Relaxed structures: Y2IrNiB2N2

One point defect at a time was put into Y2IrNiB2N2: B-on-Ni antisite; Ir vacancy; Y interstitial. The perfect cell has 32 atoms. Its lattice was held, and the atoms relaxed.

Y2IrNiB2N2 (P-4m2), relaxed in PBEsol (VASP):
{"group": "P-4m2", "cell": {"a": 3.546, "c": 7.527}, "sites": [["B", "2g", 0, 0.5, 0.8405], ["Ir", "1b", 0.5, 0.5, 0], ["N", "2g", 0, 0.5, 0.6433], ["Ni", "1a", 0, 0, 0], ["Y", "2g", 0, 0.5, 0.3385]]}

A neutral B-on-Ni antisite in Y2IrNiB2N2 (P-4m2), 32-atom cell, relaxed in r2SCAN (VASP):
{"group": "Imm2", "cell": {"a": 7.138, "b": 7.138, "c": 15.142}, "sites": [["B", "2b", 0, 0.5, 0.9723], ["B", "4c", 0.2342, 0.5, 0.9123], ["B", "4c", 0.2444, 0, 0.9237], ["B", "4d", 0, 0.2339, 0.0868], ["B", "4d", 0, 0.2485, 0.5779], ["Ir", "8e", 0.2381, 0.2654, 0.0008], ["N", "4c", 0.2456, 0, 0.3161], ["N", "4c", 0.2481, 0, 0.8253], ["N", "4d", 0, 0.2449, 0.6761], ["N", "4d", 0, 0.2604, 0.1814], ["Ni", "2a", 0, 0, 0.0056], ["Ni", "2a", 0, 0, 0.4981], ["Ni", "2b", 0, 0.5, 0.5003], ["Y", "4c", 0.2461, 0.5, 0.6655], ["Y", "4c", 0.249, 0, 0.6715], ["Y", "4d", 0, 0.2491, 0.3337], ["Y", "4d", 0, 0.2502, 0.8314]]}

A neutral B-on-Ni antisite in Y2IrNiB2N2 (P-4m2), 32-atom cell, relaxed in PBEsol (VASP):
{"group": "Imm2", "cell": {"a": 7.092, "b": 7.092, "c": 15.054}, "sites": [["B", "2b", 0, 0.5, 0.9752], ["B", "4c", 0.2358, 0.5, 0.9121], ["B", "4c", 0.2456, 0, 0.9241], ["B", "4d", 0, 0.2366, 0.0867], ["B", "4d", 0, 0.2483, 0.5775], ["Ir", "8e", 0.2375, 0.2656, 0.0008], ["N", "4c", 0.2474, 0, 0.3157], ["N", "4c", 0.2481, 0, 0.8253], ["N", "4d", 0, 0.2444, 0.6761], ["N", "4d", 0, 0.2592, 0.182], ["Ni", "2a", 0, 0, 0.0053], ["Ni", "2a", 0, 0, 0.4964], ["Ni", "2b", 0, 0.5, 0.5003], ["Y", "4c", 0.2465, 0.5, 0.6659], ["Y", "4c", 0.2488, 0, 0.6724], ["Y", "4d", 0, 0.2497, 0.3332], ["Y", "4d", 0, 0.2506, 0.8305]]}

A neutral Ir vacancy in Y2IrNiB2N2 (P-4m2), 32-atom cell, relaxed in r2SCAN (VASP):
{"group": "I-4m2", "cell": {"a": 7.138, "c": 15.142}, "sites": [["B", "8i", 0, 0.2508, 0.5814], ["B", "8i", 0, 0.2656, 0.0809], ["Ir", "2b", 0, 0, 0.5], ["Ir", "4f", 0, 0.5, 0.5017], ["N", "8i", 0, 0.2428, 0.1758], ["N", "8i", 0, 0.2498, 0.6796], ["Ni", "8g", 0.2407, 0.2407, 0], ["Y", "8i", 0, 0.2452, 0.3319], ["Y", "8i", 0, 0.2511, 0.8325]]}

A neutral Ir vacancy in Y2IrNiB2N2 (P-4m2), 32-atom cell, relaxed in PBEsol (VASP):
{"group": "I-4m2", "cell": {"a": 7.092, "c": 15.054}, "sites": [["B", "8i", 0, 0.2361, 0.8307], ["B", "8i", 0, 0.2491, 0.331], ["Ir", "2c", 0, 0.5, 0.25], ["Ir", "4e", 0, 0, 0.2516], ["N", "8i", 0, 0.2503, 0.4296], ["N", "8i", 0, 0.2574, 0.9264], ["Ni", "8h", 0.2401, 0.2599, 0.75], ["Y", "8i", 0, 0.2488, 0.5816], ["Y", "8i", 0, 0.2539, 0.0813]]}

A neutral Y interstitial in Y2IrNiB2N2 (P-4m2), 32-atom cell, relaxed in r2SCAN (VASP):
{"group": "I-4m2", "cell": {"a": 7.138, "c": 15.142}, "sites": [["B", "8i", 0, 0.2459, 0.0846], ["B", "8i", 0, 0.2625, 0.5756], ["Ir", "2a", 0, 0, 0], ["Ir", "2b", 0, 0, 0.5], ["Ir", "4f", 0, 0.5, 0.0096], ["N", "8i", 0, 0.2256, 0.1831], ["N", "8i", 0, 0.2631, 0.6748], ["Ni", "8g", 0.2466, 0.2466, 0], ["Y", "2c", 0, 0.5, 0.25], ["Y", "8i", 0, 0.2061, 0.3495], ["Y", "8i", 0, 0.2517, 0.8315]]}

A neutral Y interstitial in Y2IrNiB2N2 (P-4m2), 32-atom cell, relaxed in PBEsol (VASP):
{"group": "I-4m2", "cell": {"a": 7.092, "c": 15.054}, "sites": [["B", "8i", 0, 0.2457, 0.0846], ["B", "8i", 0, 0.2622, 0.5757], ["Ir", "2a", 0, 0, 0], ["Ir", "2b", 0, 0, 0.5], ["Ir", "4f", 0, 0.5, 0.0096], ["N", "8i", 0, 0.2249, 0.1835], ["N", "8i", 0, 0.2626, 0.6753], ["Ni", "8g", 0.2469, 0.2469, 0], ["Y", "2c", 0, 0.5, 0.25], ["Y", "8i", 0, 0.2059, 0.3483], ["Y", "8i", 0, 0.2522, 0.8312]]}
